Relaxed structures: Sr2CuZnO4

Biaxial strain was applied to Sr2CuZnO4 in the (001) plane. Positive strain is tensile. Indices refer to the conventional cell of the ordered crystal (P4/mmm). The atoms and the rest of the lattice relaxed, so that the only stress is the imposed one.

Sr2CuZnO4 (P4/mmm), relaxed in r2SCAN+D4:
{"group": "P4/mmm", "cell": {"a": 3.767, "c": 8.854}, "sites": [["Cu", "1c", 0.5, 0.5, 0], ["O", "2f", 0, 0.5, 0], ["O", "2h", 0.5, 0.5, 0.3024], ["Sr", "2g", 0, 0, 0.1942], ["Zn", "1d", 0.5, 0.5, 0.5]]}

Sr2CuZnO4 (P4/mmm), -1% biaxial strain in the (001) plane, relaxed in r2SCAN:
{"group": "P4/mmm", "cell": {"a": 3.739, "c": 8.932}, "sites": [["Cu", "1c", 0.5, 0.5, 0], ["O", "2f", 0, 0.5, 0], ["O", "2h", 0.5, 0.5, 0.3038], ["Sr", "2g", 0, 0, 0.1942], ["Zn", "1d", 0.5, 0.5, 0.5]]}

Sr2CuZnO4 (P4/mmm), -1% biaxial strain in the (001) plane, relaxed in PBEsol:
{"group": "P4/mmm", "cell": {"a": 3.719, "c": 8.863}, "sites": [["Cu", "1c", 0.5, 0.5, 0], ["O", "2f", 0, 0.5, 0], ["O", "2h", 0.5, 0.5, 0.3022], ["Sr", "2g", 0, 0, 0.1947], ["Zn", "1d", 0.5, 0.5, 0.5]]}

Sr2CuZnO4 (P4/mmm), -1% biaxial strain in the (001) plane, relaxed in r2SCAN+D4:
{"group": "P4/mmm", "cell": {"a": 3.73, "c": 8.897}, "sites": [["Cu", "1c", 0.5, 0.5, 0], ["O", "2f", 0, 0.5, 0], ["O", "2h", 0.5, 0.5, 0.3033], ["Sr", "2g", 0, 0, 0.1947], ["Zn", "1d", 0.5, 0.5, 0.5]]}

Sr2CuZnO4 (P4/mmm), -1% biaxial strain in the (001) plane, relaxed in HSE06:
{"group": "P4/mmm", "cell": {"a": 3.748, "c": 9.009}, "sites": [["Cu", "1c", 0.5, 0.5, 0], ["O", "2f", 0, 0.5, 0], ["O", "2h", 0.5, 0.5, 0.3055], ["Sr", "2g", 0, 0, 0.1912], ["Zn", "1d", 0.5, 0.5, 0.5]]}

Sr2CuZnO4 (P4/mmm), +1% biaxial strain in the (001) plane, relaxed in r2SCAN:
{"group": "P4/mmm", "cell": {"a": 3.814, "c": 8.845}, "sites": [["Cu", "1c", 0.5, 0.5, 0], ["O", "2f", 0, 0.5, 0], ["O", "2h", 0.5, 0.5, 0.302], ["Sr", "2g", 0, 0, 0.1932], ["Zn", "1d", 0.5, 0.5, 0.5]]}

Sr2CuZnO4 (P4/mmm), +1% biaxial strain in the (001) plane, relaxed in PBEsol:
{"group": "P4/mmm", "cell": {"a": 3.794, "c": 8.775}, "sites": [["Cu", "1c", 0.5, 0.5, 0], ["O", "2f", 0, 0.5, 0], ["O", "2h", 0.5, 0.5, 0.3002], ["Sr", "2g", 0, 0, 0.1937], ["Zn", "1d", 0.5, 0.5, 0.5]]}

Sr2CuZnO4 (P4/mmm), +1% biaxial strain in the (001) plane, relaxed in r2SCAN+D4:
{"group": "P4/mmm", "cell": {"a": 3.805, "c": 8.81}, "sites": [["Cu", "1c", 0.5, 0.5, 0], ["O", "2f", 0, 0.5, 0], ["O", "2h", 0.5, 0.5, 0.3014], ["Sr", "2g", 0, 0, 0.1937], ["Zn", "1d", 0.5, 0.5, 0.5]]}

Sr2CuZnO4 (P4/mmm), +1% biaxial strain in the (001) plane, relaxed in HSE06:
{"group": "P4/mmm", "cell": {"a": 3.823, "c": 8.937}, "sites": [["Cu", "1c", 0.5, 0.5, 0], ["O", "2f", 0, 0.5, 0], ["O", "2h", 0.5, 0.5, 0.3039], ["Sr", "2g", 0, 0, 0.1901], ["Zn", "1d", 0.5, 0.5, 0.5]]}

Sr2CuZnO4 (P4/mmm), +2% biaxial strain in the (001) plane, relaxed in r2SCAN:
{"group": "P4/mmm", "cell": {"a": 3.852, "c": 8.802}, "sites": [["Cu", "1c", 0.5, 0.5, 0], ["O", "2f", 0, 0.5, 0], ["O", "2h", 0.5, 0.5, 0.3011], ["Sr", "2g", 0, 0, 0.1928], ["Zn", "1d", 0.5, 0.5, 0.5]]}

Sr2CuZnO4 (P4/mmm), +2% biaxial strain in the (001) plane, relaxed in PBEsol:
{"group": "P4/mmm", "cell": {"a": 3.832, "c": 8.731}, "sites": [["Cu", "1c", 0.5, 0.5, 0], ["O", "2f", 0, 0.5, 0], ["O", "2h", 0.5, 0.5, 0.2993], ["Sr", "2g", 0, 0, 0.1932], ["Zn", "1d", 0.5, 0.5, 0.5]]}

Sr2CuZnO4 (P4/mmm), +2% biaxial strain in the (001) plane, relaxed in r2SCAN+D4:
{"group": "P4/mmm", "cell": {"a": 3.843, "c": 8.767}, "sites": [["Cu", "1c", 0.5, 0.5, 0], ["O", "2f", 0, 0.5, 0], ["O", "2h", 0.5, 0.5, 0.3005], ["Sr", "2g", 0, 0, 0.1932], ["Zn", "1d", 0.5, 0.5, 0.5]]}

Sr2CuZnO4 (P4/mmm), +2% biaxial strain in the (001) plane, relaxed in HSE06:
{"group": "P4/mmm", "cell": {"a": 3.861, "c": 8.901}, "sites": [["Cu", "1c", 0.5, 0.5, 0], ["O", "2f", 0, 0.5, 0], ["O", "2h", 0.5, 0.5, 0.3032], ["Sr", "2g", 0, 0, 0.1895], ["Zn", "1d", 0.5, 0.5, 0.5]]}

Sr2CuZnO4 (P4/mmm), +2% biaxial strain in the (001) plane, other dimensions held, relaxed in r2SCAN:
{"group": "P4/mmm", "cell": {"a": 3.852, "c": 8.889}, "sites": [["Cu", "1c", 0.5, 0.5, 0], ["O", "2f", 0, 0.5, 0], ["O", "2h", 0.5, 0.5, 0.3026], ["Sr", "2g", 0, 0, 0.192], ["Zn", "1d", 0.5, 0.5, 0.5]]}

Sr2CuZnO4 (P4/mmm), +2% biaxial strain in the (001) plane, other dimensions held, relaxed in PBEsol:
{"group": "P4/mmm", "cell": {"a": 3.832, "c": 8.819}, "sites": [["Cu", "1c", 0.5, 0.5, 0], ["O", "2f", 0, 0.5, 0], ["O", "2h", 0.5, 0.5, 0.3009], ["Sr", "2g", 0, 0, 0.1925], ["Zn", "1d", 0.5, 0.5, 0.5]]}

Sr2CuZnO4 (P4/mmm), +2% biaxial strain in the (001) plane, other dimensions held, relaxed in r2SCAN+D4:
{"group": "P4/mmm", "cell": {"a": 3.843, "c": 8.854}, "sites": [["Cu", "1c", 0.5, 0.5, 0], ["O", "2f", 0, 0.5, 0], ["O", "2h", 0.5, 0.5, 0.3021], ["Sr", "2g", 0, 0, 0.1925], ["Zn", "1d", 0.5, 0.5, 0.5]]}

Sr2CuZnO4 (P4/mmm), +2% biaxial strain in the (001) plane, other dimensions held, relaxed in HSE06:
{"group": "P4/mmm", "cell": {"a": 3.861, "c": 8.973}, "sites": [["Cu", "1c", 0.5, 0.5, 0], ["O", "2f", 0, 0.5, 0], ["O", "2h", 0.5, 0.5, 0.3044], ["Sr", "2g", 0, 0, 0.189], ["Zn", "1d", 0.5, 0.5, 0.5]]}
